Relaxed structures: NiAuAgIn2

One point defect at a time was put into NiAuAgIn2: In vacancy (next to 3 Ag, 3 Au, 3 In and 2 Ni); Ag-on-In antisite (next to 3 Ag, 3 Au, 3 In and 2 Ni); Ag interstitial. The perfect cell has 30 atoms. Its lattice was held, and the atoms relaxed.

A neutral In vacancy (next to 3 Ag, 3 Au, 3 In and 2 Ni) in NiAuAgIn2 (P3m1), 30-atom cell, relaxed in r2SCAN:
{"group": "P31m", "cell": {"a": 7.713, "c": 11.062}, "sites": [["Ag", "3c", 0, 0.6669, 0.4175], ["Ag", "3c", 0, 0.6972, 0.9113], ["Au", "3c", 0, 0.3359, 0.5362], ["Au", "3c", 0, 0.3374, 0.0292], ["In", "1a", 0, 0, 0.3139], ["In", "2b", "1/3", "2/3", 0.3191], ["In", "2b", "1/3", "2/3", 0.8235], ["In", "3c", 0, 0.6653, 0.1611], ["In", "3c", 0, 0.6821, 0.666], ["Ni", "1a", 0, 0, 0.0787], ["Ni", "1a", 0, 0, 0.5491], ["Ni", "2b", "1/3", "2/3", 0.0739], ["Ni", "2b", "1/3", "2/3", 0.5712]]}

A neutral In vacancy (next to 3 Ag, 3 Au, 3 In and 2 Ni) in NiAuAgIn2 (P3m1), 30-atom cell, relaxed in PBEsol:
{"group": "P31m", "cell": {"a": 7.654, "c": 10.983}, "sites": [["Ag", "3c", 0, 0.6691, 0.5819], ["Ag", "3c", 0, 0.6965, 0.0877], ["Au", "3c", 0, 0.3374, 0.4675], ["Au", "3c", 0, 0.3388, 0.973], ["In", "1a", 0, 0, 0.688], ["In", "2b", "1/3", "2/3", 0.1747], ["In", "2b", "1/3", "2/3", 0.6783], ["In", "3c", 0, 0.6654, 0.8385], ["In", "3c", 0, 0.6841, 0.3333], ["Ni", "1a", 0, 0, 0.4511], ["Ni", "1a", 0, 0, 0.926], ["Ni", "2b", "1/3", "2/3", 0.4266], ["Ni", "2b", "1/3", "2/3", 0.9243]]}

A neutral Ag-on-In antisite (next to 3 Ag, 3 Au, 3 In and 2 Ni) in NiAuAgIn2 (P3m1), 30-atom cell, relaxed in r2SCAN:
{"group": "P31m", "cell": {"a": 7.713, "c": 11.062}, "sites": [["Ag", "1a", 0, 0, 0.8103], ["Ag", "3c", 0, 0.6673, 0.4177], ["Ag", "3c", 0, 0.6715, 0.9165], ["Au", "3c", 0, 0.3323, 0.0282], ["Au", "3c", 0, 0.3363, 0.5321], ["In", "1a", 0, 0, 0.3164], ["In", "2b", "1/3", "2/3", 0.3188], ["In", "2b", "1/3", "2/3", 0.8189], ["In", "3c", 0, 0.6658, 0.1637], ["In", "3c", 0, 0.6785, 0.6658], ["Ni", "1a", 0, 0, 0.0772], ["Ni", "1a", 0, 0, 0.5582], ["Ni", "2b", "1/3", "2/3", 0.0717], ["Ni", "2b", "1/3", "2/3", 0.5733]]}

A neutral Ag-on-In antisite (next to 3 Ag, 3 Au, 3 In and 2 Ni) in NiAuAgIn2 (P3m1), 30-atom cell, relaxed in PBEsol:
{"group": "P31m", "cell": {"a": 7.654, "c": 10.983}, "sites": [["Ag", "1a", 0, 0, 0.1895], ["Ag", "3c", 0, 0.6692, 0.5816], ["Ag", "3c", 0, 0.6725, 0.0827], ["Au", "3c", 0, 0.3336, 0.9738], ["Au", "3c", 0, 0.3375, 0.4703], ["In", "1a", 0, 0, 0.6857], ["In", "2b", "1/3", "2/3", 0.1794], ["In", "2b", "1/3", "2/3", 0.679], ["In", "3c", 0, 0.6654, 0.8358], ["In", "3c", 0, 0.6801, 0.3333], ["Ni", "1a", 0, 0, 0.4427], ["Ni", "1a", 0, 0, 0.9277], ["Ni", "2b", "1/3", "2/3", 0.4254], ["Ni", "2b", "1/3", "2/3", 0.9272]]}

A neutral Ag interstitial in NiAuAgIn2 (P3m1), 30-atom cell, relaxed in r2SCAN (doubtful: the cell, or its vacuum, may be too small for this result):
{"group": "P3", "cell": {"a": 7.713, "c": 11.062}, "sites": [["Ag", "1a", 0, 0, 0.7094], ["Ag", "3d", 0.0521, 0.384, 0.4151], ["Ag", "3d", 0.4265, 0.1028, 0.9174], ["Au", "1a", 0, 0, 0.4599], ["Au", "1a", 0, 0, 0.9939], ["Au", "1b", "1/3", "2/3", 0.5764], ["Au", "1b", "1/3", "2/3", 0.9977], ["Au", "1c", "2/3", "1/3", 0.1255], ["Au", "1c", "2/3", "1/3", 0.4909], ["In", "3d", 0.0382, 0.3466, 0.1555], ["In", "3d", 0.072, 0.7153, 0.8288], ["In", "3d", 0.3423, 0.3004, 0.3181], ["In", "3d", 0.3887, 0.0421, 0.6619], ["Ni", "3d", 0.0029, 0.6902, 0.5751], ["Ni", "3d", 0.3363, 0.3274, 0.0753]]}

A neutral Ag interstitial in NiAuAgIn2 (P3m1), 30-atom cell, relaxed in PBEsol (doubtful: the cell, or its vacuum, may be too small for this result):
{"group": "P3", "cell": {"a": 7.654, "c": 10.983}, "sites": [["Ag", "1c", "2/3", "1/3", 0.2963], ["Ag", "3d", 0.0954, 0.4284, 0.5808], ["Ag", "3d", 0.225, 0.0079, 0.0832], ["Au", "1a", 0, 0, 0.5263], ["Au", "1a", 0, 0, 0.8495], ["Au", "1b", "1/3", "2/3", 0.0022], ["Au", "1b", "1/3", "2/3", 0.369], ["Au", "1c", "2/3", "1/3", 0.0158], ["Au", "1c", "2/3", "1/3", 0.5455], ["In", "3d", 0.0024, 0.2696, 0.342], ["In", "3d", 0.0125, 0.3769, 0.8491], ["In", "3d", 0.0239, 0.6105, 0.1721], ["In", "3d", 0.3289, 0.2792, 0.6818], ["Ni", "3d", 0.3237, 0.3174, 0.9276], ["Ni", "3d", 0.3585, 0.3437, 0.4301]]}
